Relaxed structures: ZnO

A uniaxial stress strained ZnO along [0001]. Positive strain is tensile. The atoms and the rest of the lattice relaxed, so that the only stress is the imposed one.

ZnO (P63mc), -1.5% uniaxial strain along [0001], relaxed in PBEsol (GPAW):
{"group": "P6_3mc", "cell": {"a": 3.248, "c": 5.139}, "sites": [["O", "2b", "1/3", "2/3", 0.3823], ["Zn", "2b", "1/3", "2/3", 0.998]]}

ZnO (P63mc), +3% uniaxial strain along [0001], relaxed in PBEsol (GPAW):
{"group": "P6_3mc", "cell": {"a": 3.2, "c": 5.374}, "sites": [["O", "2b", "1/3", "2/3", 0.375], ["Zn", "2b", "1/3", "2/3", 0.0054]]}

ZnO (P63mc), +3% uniaxial strain along [0001], other dimensions held, relaxed in PBEsol (GPAW):
{"group": "P6_3mc", "cell": {"a": 3.232, "c": 5.374}, "sites": [["O", "2b", "1/3", "2/3", 0.3762], ["Zn", "2b", "1/3", "2/3", 0.0041]]}
